Relaxed structures: Ge3Sn3Si2

Biaxial strain was applied to Ge3Sn3Si2 in the (001) plane. Positive strain is tensile. Indices refer to the conventional cell of the ordered crystal (Cm). The atoms and the rest of the lattice relaxed, so that the only stress is the imposed one.

Ge3Sn3Si2 (Cm), relaxed in HSE06 (VASP):
{"group": "Cm", "cell": {"a": 8.394, "b": 8.403, "c": 7.263, "beta": 125.18}, "sites": [["Ge", "2a", 0.023, 0, 0.0115], ["Ge", "4b", 0.4941, 0.2328, 0.4878], ["Si", "2a", 0.377, 0, 0.2474], ["Si", "2a", 0.4892, 0, 0.0125], ["Sn", "2a", 0.3708, 0.5, 0.2481], ["Sn", "4b", 0.3759, 0.2466, 0.7524]]}

Ge3Sn3Si2 (Cm), +0.5% biaxial strain in the (001) plane, relaxed in HSE06 (VASP):
{"group": "Cm", "cell": {"a": 8.436, "b": 8.445, "c": 7.256, "beta": 125.42}, "sites": [["Ge", "2a", 0.477, 0.5, 0.9885], ["Ge", "4b", 0.0059, 0.2671, 0.5121], ["Si", "2a", 0.0108, 0.5, 0.9876], ["Si", "2a", 0.123, 0.5, 0.7526], ["Sn", "2a", 0.1291, 0, 0.7519], ["Sn", "4b", 0.1242, 0.2534, 0.2476]]}

Ge3Sn3Si2 (Cm), +0.5% biaxial strain in the (001) plane, relaxed in PBEsol (GPAW):
{"group": "Cm", "cell": {"a": 8.426, "b": 8.44, "c": 7.241, "beta": 125.45}, "sites": [["Ge", "2a", 0.4775, 0.5, 0.9887], ["Ge", "4b", 0.0059, 0.2667, 0.5122], ["Si", "2a", 0.0105, 0.5, 0.9873], ["Si", "2a", 0.1229, 0.5, 0.7526], ["Sn", "2a", 0.129, 0, 0.7519], ["Sn", "4b", 0.1242, 0.2533, 0.2475]]}

Ge3Sn3Si2 (Cm), +0.5% biaxial strain in the (001) plane, relaxed in r2SCAN (VASP):
{"group": "Cm", "cell": {"a": 8.444, "b": 8.457, "c": 7.258, "beta": 125.45}, "sites": [["Ge", "2a", 0.4767, 0.5, 0.9883], ["Ge", "4b", 0.006, 0.2674, 0.5125], ["Si", "2a", 0.0109, 0.5, 0.9871], ["Si", "2a", 0.123, 0.5, 0.7524], ["Sn", "2a", 0.1289, 0, 0.7519], ["Sn", "4b", 0.1242, 0.2533, 0.2476]]}

Ge3Sn3Si2 (Cm), +1% biaxial strain in the (001) plane, relaxed in HSE06 (VASP):
{"group": "Cm", "cell": {"a": 8.478, "b": 8.487, "c": 7.249, "beta": 125.66}, "sites": [["Ge", "2a", 0.4771, 0.5, 0.9886], ["Ge", "4b", 0.0058, 0.2671, 0.5121], ["Si", "2a", 0.0108, 0.5, 0.9876], ["Si", "2a", 0.123, 0.5, 0.7527], ["Sn", "2a", 0.1291, 0, 0.7519], ["Sn", "4b", 0.1242, 0.2533, 0.2475]]}

Ge3Sn3Si2 (Cm), +1% biaxial strain in the (001) plane, relaxed in PBEsol (GPAW):
{"group": "Cm", "cell": {"a": 8.468, "b": 8.482, "c": 7.232, "beta": 125.71}, "sites": [["Ge", "2a", 0.4775, 0.5, 0.9887], ["Ge", "4b", 0.006, 0.2667, 0.5122], ["Si", "2a", 0.0105, 0.5, 0.9873], ["Si", "2a", 0.1229, 0.5, 0.7526], ["Sn", "2a", 0.1289, 0, 0.7519], ["Sn", "4b", 0.1241, 0.2534, 0.2475]]}

Ge3Sn3Si2 (Cm), +1% biaxial strain in the (001) plane, relaxed in r2SCAN (VASP):
{"group": "Cm", "cell": {"a": 8.486, "b": 8.499, "c": 7.251, "beta": 125.7}, "sites": [["Ge", "2a", 0.0233, 0, 0.0116], ["Ge", "4b", 0.494, 0.2327, 0.4875], ["Si", "2a", 0.377, 0, 0.2475], ["Si", "2a", 0.4891, 0, 0.0129], ["Sn", "2a", 0.3711, 0.5, 0.2481], ["Sn", "4b", 0.3758, 0.2467, 0.7524]]}

Ge3Sn3Si2 (Cm), +1.5% biaxial strain in the (001) plane, relaxed in HSE06 (VASP):
{"group": "Cm", "cell": {"a": 8.52, "b": 8.529, "c": 7.242, "beta": 125.91}, "sites": [["Ge", "2a", 0.4772, 0.5, 0.9886], ["Ge", "4b", 0.0058, 0.2672, 0.512], ["Si", "2a", 0.0108, 0.5, 0.9877], ["Si", "2a", 0.123, 0.5, 0.7528], ["Sn", "2a", 0.1291, 0, 0.7519], ["Sn", "4b", 0.1242, 0.2533, 0.2475]]}

Ge3Sn3Si2 (Cm), +1.5% biaxial strain in the (001) plane, relaxed in PBEsol (GPAW):
{"group": "Cm", "cell": {"a": 8.51, "b": 8.524, "c": 7.224, "beta": 125.97}, "sites": [["Ge", "2a", 0.0224, 0, 0.0112], ["Ge", "4b", 0.494, 0.2333, 0.4878], ["Si", "2a", 0.3771, 0, 0.2474], ["Si", "2a", 0.4895, 0, 0.0127], ["Sn", "2a", 0.3711, 0.5, 0.2482], ["Sn", "4b", 0.3759, 0.2467, 0.7525]]}

Ge3Sn3Si2 (Cm), +1.5% biaxial strain in the (001) plane, relaxed in r2SCAN (VASP):
{"group": "Cm", "cell": {"a": 8.528, "b": 8.541, "c": 7.243, "beta": 125.95}, "sites": [["Ge", "2a", 0.0232, 0, 0.0116], ["Ge", "4b", 0.494, 0.2327, 0.4875], ["Si", "2a", 0.377, 0, 0.2475], ["Si", "2a", 0.4891, 0, 0.0129], ["Sn", "2a", 0.3711, 0.5, 0.2481], ["Sn", "4b", 0.3758, 0.2467, 0.7524]]}

Ge3Sn3Si2 (Cm), +1.5% biaxial strain in the (001) plane, other dimensions held, relaxed in HSE06 (VASP):
{"group": "Cm", "cell": {"a": 8.52, "b": 8.529, "c": 7.298, "beta": 125.58}, "sites": [["Ge", "2a", 0.0228, 0, 0.0114], ["Ge", "4b", 0.4942, 0.2329, 0.488], ["Si", "2a", 0.3771, 0, 0.2472], ["Si", "2a", 0.4892, 0, 0.0123], ["Sn", "2a", 0.3709, 0.5, 0.2482], ["Sn", "4b", 0.3758, 0.2466, 0.7525]]}

Ge3Sn3Si2 (Cm), +1.5% biaxial strain in the (001) plane, other dimensions held, relaxed in PBEsol (GPAW):
{"group": "Cm", "cell": {"a": 8.51, "b": 8.524, "c": 7.286, "beta": 125.6}, "sites": [["Ge", "2a", 0.4776, 0.5, 0.9889], ["Ge", "4b", 0.0059, 0.2667, 0.5121], ["Si", "2a", 0.0106, 0.5, 0.9875], ["Si", "2a", 0.1228, 0.5, 0.7526], ["Sn", "2a", 0.1289, 0, 0.7518], ["Sn", "4b", 0.1241, 0.2534, 0.2475]]}

Ge3Sn3Si2 (Cm), +1.5% biaxial strain in the (001) plane, other dimensions held, relaxed in r2SCAN (VASP):
{"group": "Cm", "cell": {"a": 8.528, "b": 8.541, "c": 7.302, "beta": 125.61}, "sites": [["Ge", "2a", 0.4768, 0.5, 0.9884], ["Ge", "4b", 0.006, 0.2673, 0.5124], ["Si", "2a", 0.011, 0.5, 0.9872], ["Si", "2a", 0.123, 0.5, 0.7525], ["Sn", "2a", 0.1289, 0, 0.7519], ["Sn", "4b", 0.1242, 0.2533, 0.2476]]}
